Hf2MoVO8 (Cmm2)

This crystal was built from Hf2TiVO8 (Cmm2; itself made from TiO2 by substitution) by replacing Ti by Mo.

VASP relaxed the cell in PBEsol, with PBE PAW potentials (O, V_sv, Mo_sv, Hf_pv), a 520 eV cutoff, Gaussian smearing of 0.1 eV. A copy was also relaxed with the machine-learned potential MACE-MPA-0.

Computing times, on virtual CPUs of a shared server
Method | k-points | One run
PBEsol (VASP) | 7×7×5 | 3.4 min on 4 CPUs
MACE-MPA-0 | n/a | under 1 s on 1 CPU
One run is the wall time to compute the 12-atom cell from scratch, at fixed geometry with those k-points, plus any analysis of its bands, orbitals and charges, which differs between methods.

PBEsol often misses the gap of magnetic compounds like this one. The density of states is a broadened average over interpolated bands, and can be 20% or more from the value at the Fermi level itself. The spins were started parallel, and another order may lie lower. A review of the runs doubts the density of states, as the average over energy may be far from the value at the Fermi level itself, and can even change the other way.

The crystal is orthorhombic (Cmm2). Its primitive cell in extended XYZ format, in Å:
12
Lattice="-3.3253 -3.3474 0 3.3253 -3.3474 0 0 0 6.1472" pbc="T T T"
O 0 -2.052 1.491
O 1.971 -3.347 6.06
O -1.971 -3.347 6.06
O 0 -4.643 1.491
O 0 -1.966 4.689
O 2.042 -3.347 3.127
O -2.042 -3.347 3.127
O 0 -4.729 4.689
Mo 0 -3.347 6.093
V 0 0 4.633
Hf 0 0 1.535
Hf 0 -3.347 3.111

Property | PBEsol | MACE-MPA-0
Formation energy (eV/atom) | −2.863 | n/a
Spin moment per atom (μB) | 0.25 | n/a
Volume per atom (Å³) | 11.40 | 12.13
Bulk modulus (GPa) | n/a | 192
Density of states within 0.4 eV of E_F (states/eV per atom) | 0.34 | n/a

It has no band gap in PBEsol, and the states at the Fermi level are mainly V d and Mo d.

At 0 K, MACE-MPA-0 finds no imaginary vibration in a supercell of 48 atoms.